Relaxed structures: Ti5V3C2N2

In Ti5V3C2N2, one C atom in 4 (next to 3 Ti and 3 V) was replaced by B, O or Si. All runs used one cell of 24 atoms, in which the atoms and the lattice relaxed.

Ti5V3C2N2 (Cm), relaxed in PBEsol:
{"group": "Cm", "cell": {"a": 6.893, "b": 6.801, "c": 5.982, "beta": 90.01}, "sites": [["C", "2a", 0.0082, 0.5, 0.2588], ["C", "2a", 0.4971, 0, 0.7416], ["N", "2a", 0.4969, 0.5, 0.4964], ["N", "2a", 0.4972, 0.5, 0.0032], ["Ti", "2a", 0.1985, 0, 0.7468], ["Ti", "2a", 0.204, 0, 0.2527], ["Ti", "2a", 0.2963, 0.5, 0.7473], ["Ti", "4b", 0.0001, 0.2965, 0.0014], ["V", "2a", 0.3011, 0.5, 0.2527], ["V", "4b", 0.0003, 0.297, 0.4989]]}

Ti5V3C2N2 (Cm), relaxed in r2SCAN+D3(BJ):
{"group": "Cm", "cell": {"a": 6.906, "b": 6.808, "c": 5.994, "beta": 90.02}, "sites": [["C", "2a", 0.0084, 0.5, 0.2591], ["C", "2a", 0.4972, 0, 0.7412], ["N", "2a", 0.497, 0.5, 0.4964], ["N", "2a", 0.4973, 0.5, 0.0031], ["Ti", "2a", 0.199, 0, 0.7468], ["Ti", "2a", 0.2042, 0, 0.2527], ["Ti", "2a", 0.2961, 0.5, 0.7473], ["Ti", "4b", 0.4999, 0.2035, 0.0014], ["V", "2a", 0.3003, 0.5, 0.2528], ["V", "4b", 0.0003, 0.2972, 0.499]]}

B substituting for C (next to 3 Ti and 3 V) in Ti5V3C2N2 (Cm), 1 in 4, relaxed in r2SCAN:
24
Lattice="0 6.8567 0 -6.9616 0 -0.0037 -3.4775 -3.4283 6.0521" pbc="T T T"
N -6.95 0 0.002
Ti -6.964 2.037 0.011
N -3.458 3.428 0.022
Ti -6.964 4.82 0.011
V -5.625 0 1.524
Ti -1.401 0 1.532
Ti -4.893 3.428 1.528
V -2.087 3.428 1.527
B -3.566 0 1.579
C -7.017 3.428 1.565
N -6.944 0 3.016
V -6.966 2.042 3.006
N -3.452 3.428 2.995
V -6.966 4.815 3.006
V -3.466 -1.413 3.077
V -3.466 1.413 3.077
Ti -8.344 0 4.516
Ti -5.537 0 4.515
C -3.455 0 4.5
Ti -9.02 3.428 4.524
C -6.937 3.428 4.46
Ti -4.861 3.428 4.516
Ti -6.949 -2.02 6.007
Ti -6.949 2.02 6.007

B substituting for C (next to 3 Ti and 3 V) in Ti5V3C2N2 (Cm), 1 in 4, relaxed in PBEsol:
24
Lattice="0 6.8169 0 -6.9156 0 -0.0023 -3.4558 -3.4084 6.0139" pbc="T T T"
N -6.904 0 0.003
Ti -6.918 2.024 0.013
N -3.434 3.408 0.022
Ti -6.918 4.793 0.013
V -5.592 0 1.514
Ti -1.389 0 1.522
Ti -4.862 3.408 1.52
V -2.077 3.408 1.517
B -3.539 0 1.566
C -6.969 3.408 1.554
N -6.897 0 2.998
V -6.919 2.026 2.988
N -3.429 3.408 2.979
V -6.919 4.79 2.988
V -3.447 -1.41 3.057
V -3.447 1.41 3.057
C -6.892 3.408 4.436
Ti -8.288 0 4.489
Ti -5.501 0 4.488
C -3.433 0 4.475
Ti -8.96 3.408 4.497
Ti -4.829 3.408 4.489
Ti -6.906 -2.007 5.97
Ti -6.906 2.007 5.97

B substituting for C (next to 3 Ti and 3 V) in Ti5V3C2N2 (Cm), 1 in 4, relaxed in r2SCAN+D3(BJ):
24
Lattice="0 6.8227 0 -6.9267 0 -0.0039 -3.46 -3.4113 6.025" pbc="T T T"
N -6.916 0 0.001
Ti -6.93 2.025 0.01
N -3.44 3.411 0.022
Ti -6.93 4.797 0.01
V -5.594 0 1.517
Ti -1.396 0 1.525
Ti -4.871 3.411 1.521
V -2.074 3.411 1.52
B -3.548 0 1.572
C -6.981 3.411 1.557
N -6.909 0 3.002
V -6.934 2.028 2.992
N -3.434 3.411 2.981
V -6.934 4.794 2.992
V -3.446 -1.408 3.062
V -3.446 1.408 3.062
C -6.902 3.411 4.44
Ti -8.303 0 4.497
Ti -5.508 0 4.495
C -3.438 0 4.48
Ti -8.973 3.411 4.504
Ti -4.838 3.411 4.496
Ti -6.913 -2.01 5.982
Ti -6.913 2.01 5.982

O substituting for C (next to 3 Ti and 3 V) in Ti5V3C2N2 (Cm), 1 in 4, relaxed in r2SCAN:
24
Lattice="0 6.8345 0 -6.9376 0 -0.0012 -3.4677 -3.4172 5.987" pbc="T T T"
N -6.915 0 0.044
Ti -3.473 1.399 0.03
Ti -3.473 5.435 0.03
V -5.523 0 1.523
O -3.488 0 1.521
Ti -1.411 0 1.519
C -7.002 3.417 1.548
Ti -4.891 3.417 1.507
V -2.094 3.417 1.507
V -3.473 -1.417 2.981
N -6.912 0 2.955
V -3.473 1.417 2.981
V -6.946 2.035 2.994
N -3.451 3.417 2.982
V -6.946 4.799 2.994
C -3.45 0 4.422
Ti -8.322 0 4.462
Ti -5.52 0 4.462
Ti -8.996 3.417 4.484
C -6.923 3.417 4.456
Ti -4.852 3.417 4.482
Ti -3.469 -1.391 5.982
N -6.922 0 5.983
Ti -3.469 1.391 5.982

O substituting for C (next to 3 Ti and 3 V) in Ti5V3C2N2 (Cm), 1 in 4, relaxed in PBEsol:
24
Lattice="0 6.792 0 -6.891 0 -0.0005 -3.4451 -3.396 5.9523" pbc="T T T"
N -6.867 0 0.042
Ti -3.448 1.39 0.029
N -3.428 3.396 0
Ti -3.448 5.402 0.029
V -5.493 0 1.511
O -3.472 0 1.516
Ti -1.402 0 1.507
C -6.952 3.396 1.537
Ti -4.857 3.396 1.501
V -2.081 3.396 1.499
N -6.865 0 2.937
V -3.438 -1.405 2.96
V -3.438 1.405 2.96
V -6.911 2.018 2.976
N -3.428 3.396 2.964
V -6.911 4.774 2.976
Ti -8.264 0 4.439
Ti -5.485 0 4.436
C -3.426 0 4.402
C -6.876 3.396 4.431
Ti -8.935 3.396 4.461
Ti -4.817 3.396 4.457
Ti -3.449 -1.383 5.95
Ti -3.449 1.383 5.95

O substituting for C (next to 3 Ti and 3 V) in Ti5V3C2N2 (Cm), 1 in 4, relaxed in r2SCAN+D3(BJ):
24
Lattice="0 6.8005 0 -6.9015 0 -0.0013 -3.4496 -3.4002 5.9624" pbc="T T T"
N -6.878 0 0.044
Ti -3.455 1.393 0.03
Ti -3.455 5.408 0.03
V -5.491 0 1.516
O -3.47 0 1.516
Ti -1.407 0 1.512
C -6.965 3.4 1.541
Ti -4.868 3.4 1.501
V -2.081 3.4 1.501
N -6.875 0 2.942
V -3.451 -1.412 2.968
V -3.451 1.412 2.968
V -6.913 2.022 2.981
N -3.434 3.4 2.97
V -6.913 4.779 2.981
Ti -8.28 0 4.444
Ti -5.49 0 4.444
C -3.432 0 4.405
C -6.886 3.4 4.437
Ti -8.947 3.4 4.467
Ti -4.828 3.4 4.464
Ti -3.452 -1.385 5.958
N -6.886 0 5.959
Ti -3.452 1.385 5.958

Si substituting for C (next to 3 Ti and 3 V) in Ti5V3C2N2 (Cm), 1 in 4, relaxed in r2SCAN:
24
Lattice="-0.154 6.9234 0.0053 -7.0582 0.1562 -0.0044 -3.4483 -3.3789 6.1164" pbc="T T T"
Ti -0.234 2.062 0.038
N -3.568 3.54 0.02
Ti -7.027 5.015 0.042
Ti -1.388 -0.207 1.546
V -5.958 0.294 1.538
Ti -5 3.278 1.54
V -2.201 3.673 1.538
Si -3.733 0.222 1.604
C -7.18 3.61 1.583
V -7.359 2.238 3.019
N -3.566 3.547 3.026
V -6.998 4.997 3.007
N -7.093 0.155 3.087
V -3.65 -1.401 3.23
V -3.203 1.598 3.309
Ti -5.607 0.316 4.519
C -7.115 3.603 4.453
Ti -8.457 0.029 4.57
C -3.493 0.081 4.612
Ti -4.996 3.416 4.562
Ti -9.236 3.844 4.602
Ti -6.758 -1.815 5.861
Ti -7.222 2.157 5.967
N -3.644 3.544 6.087

Si substituting for C (next to 3 Ti and 3 V) in Ti5V3C2N2 (Cm), 1 in 4, relaxed in PBEsol:
24
Lattice="-0.1347 6.8792 0.0065 -7.0107 0.1367 -0.0055 -3.4332 -3.3656 6.0758" pbc="T T T"
Ti -0.23 2.046 0.037
N -3.532 3.512 0.017
Ti -6.967 4.964 0.042
Ti -1.381 -0.211 1.536
V -5.92 0.272 1.523
Ti -4.954 3.238 1.532
V -2.18 3.643 1.53
Si -3.705 0.225 1.591
C -7.118 3.567 1.568
V -7.299 2.197 2.998
N -3.529 3.519 3.013
V -6.94 4.948 2.989
N -7.047 0.134 3.064
V -3.631 -1.403 3.202
V -3.178 1.587 3.293
C -7.056 3.558 4.425
Ti -8.399 0.01 4.544
Ti -5.568 0.299 4.489
Ti -4.953 3.383 4.529
C -3.469 0.069 4.582
Ti -9.16 3.796 4.575
Ti -6.711 -1.816 5.814
Ti -7.173 2.127 5.934
N -3.614 3.513 6.049

Si substituting for C (next to 3 Ti and 3 V) in Ti5V3C2N2 (Cm), 1 in 4, relaxed in r2SCAN+D3(BJ):
24
Lattice="-0.2521 6.9088 0.0067 -7.0226 0.2568 0.0045 -3.3891 -3.3203 6.0394" pbc="T T T"
Ti -0.332 2.055 0.034
N -3.602 3.584 0.023
Ti -6.958 5.108 0.054
Ti -1.378 -0.297 1.519
V -5.915 0.454 1.527
Ti -5.022 3.265 1.526
V -2.251 3.766 1.525
Si -3.694 0.289 1.591
C -7.19 3.707 1.573
N -7.068 0.251 3.048
V -7.411 2.332 2.993
N -3.602 3.595 2.995
V -6.913 5.089 2.979
V -3.786 -1.358 3.188
V -3.13 1.656 3.278
C -7.13 3.7 4.403
Ti -8.429 0.072 4.515
Ti -5.591 0.483 4.465
Ti -5.023 3.405 4.51
C -3.493 0.133 4.555
Ti -9.239 4.052 4.553
Ti -6.615 -1.7 5.782
Ti -7.338 2.247 5.902
N -3.679 3.586 6.018
